Relaxed structures: Ba2FeTaO6

One point defect at a time was put into Ba2FeTaO6: O vacancy (next to 2 Fe); O vacancy (next to 1 Fe and 1 Ta); Fe-on-Ba antisite. The perfect cell has 30 atoms. Its lattice was held, and the atoms relaxed.

A neutral O vacancy (next to 1 Fe and 1 Ta) in Ba2FeTaO6 (P4/mmm), 30-atom cell, spin-polarized, not the ground state, relaxed in r2SCAN:
{"group": "Cmm2", "cell": {"a": 5.698, "b": 17.093, "c": 8.303}, "sites": [["Ba", "2b", 0, 0.5, 0.0331], ["Ba", "2b", 0, 0.5, 0.4745], ["Ba", "4e", 0, 0.169, 0.0256], ["Ba", "4e", 0, 0.1703, 0.4723], ["Fe", "2a", 0, 0, 0.2628], ["Fe", "4e", 0, 0.3334, 0.2501], ["O", "2a", 0, 0, 0.9797], ["O", "4c", 0.25, 0.25, 0.2423], ["O", "4c", 0.25, 0.25, 0.7507], ["O", "4e", 0, 0.3313, 0.5109], ["O", "4e", 0, 0.3406, 0.9768], ["O", "8f", 0.2432, 0.0812, 0.2565], ["O", "8f", 0.2437, 0.0812, 0.7299], ["Ta", "2a", 0, 0, 0.7623], ["Ta", "4e", 0, 0.3331, 0.7439]]}

A neutral O vacancy (next to 1 Fe and 1 Ta) in Ba2FeTaO6 (P4/mmm), 30-atom cell, spin-polarized, not the ground state, relaxed in PBEsol:
{"group": "Cmm2", "cell": {"a": 5.627, "b": 16.881, "c": 8.286}, "sites": [["Ba", "2a", 0, 0, 0.5245], ["Ba", "2a", 0, 0, 0.9661], ["Ba", "4e", 0, 0.3301, 0.5284], ["Ba", "4e", 0, 0.3313, 0.9733], ["Fe", "2b", 0, 0.5, 0.7369], ["Fe", "4e", 0, 0.1661, 0.7503], ["O", "2b", 0, 0.5, 0.02], ["O", "4c", 0.25, 0.25, 0.2482], ["O", "4c", 0.25, 0.25, 0.7577], ["O", "4e", 0, 0.1585, 0.0212], ["O", "4e", 0, 0.1685, 0.491], ["O", "8f", 0.2389, 0.4203, 0.7427], ["O", "8f", 0.2445, 0.4185, 0.2718], ["Ta", "2b", 0, 0.5, 0.2387], ["Ta", "4e", 0, 0.1667, 0.2563]]}

A neutral Fe-on-Ba antisite in Ba2FeTaO6 (P4/mmm), 30-atom cell, spin-polarized, not the ground state, relaxed in r2SCAN:
{"group": "Cmm2", "cell": {"a": 5.698, "b": 17.093, "c": 8.303}, "sites": [["Ba", "2a", 0, 0, 0.5017], ["Ba", "4e", 0, 0.3336, 0.4783], ["Ba", "4e", 0, 0.3364, 0.0135], ["Fe", "2a", 0, 0, 0.1509], ["Fe", "2b", 0, 0.5, 0.2536], ["Fe", "4e", 0, 0.1698, 0.2506], ["O", "2b", 0, 0.5, 0.4989], ["O", "2b", 0, 0.5, 0.9768], ["O", "4c", 0.25, 0.25, 0.2447], ["O", "4c", 0.25, 0.25, 0.7359], ["O", "4e", 0, 0.1657, 0.5011], ["O", "4e", 0, 0.1716, 0.9759], ["O", "8f", 0.2386, 0.0794, 0.2333], ["O", "8f", 0.2457, 0.4152, 0.7374], ["Ta", "2b", 0, 0.5, 0.7534], ["Ta", "4e", 0, 0.1658, 0.7477]]}

A neutral Fe-on-Ba antisite in Ba2FeTaO6 (P4/mmm), 30-atom cell, spin-polarized, not the ground state, relaxed in PBEsol:
{"group": "Cmm2", "cell": {"a": 5.627, "b": 16.881, "c": 8.286}, "sites": [["Ba", "2b", 0, 0.5, 0.4993], ["Ba", "4e", 0, 0.164, 0.9898], ["Ba", "4e", 0, 0.166, 0.5242], ["Fe", "2a", 0, 0, 0.7634], ["Fe", "2b", 0, 0.5, 0.8525], ["Fe", "4e", 0, 0.3301, 0.7604], ["O", "2a", 0, 0, 0.0175], ["O", "2a", 0, 0, 0.4943], ["O", "4c", 0.25, 0.25, 0.2601], ["O", "4c", 0.25, 0.25, 0.7562], ["O", "4e", 0, 0.3285, 0.0194], ["O", "4e", 0, 0.3339, 0.4948], ["O", "8f", 0.2362, 0.4199, 0.7647], ["O", "8f", 0.2458, 0.0847, 0.259], ["Ta", "2a", 0, 0, 0.2489], ["Ta", "4e", 0, 0.3341, 0.2532]]}
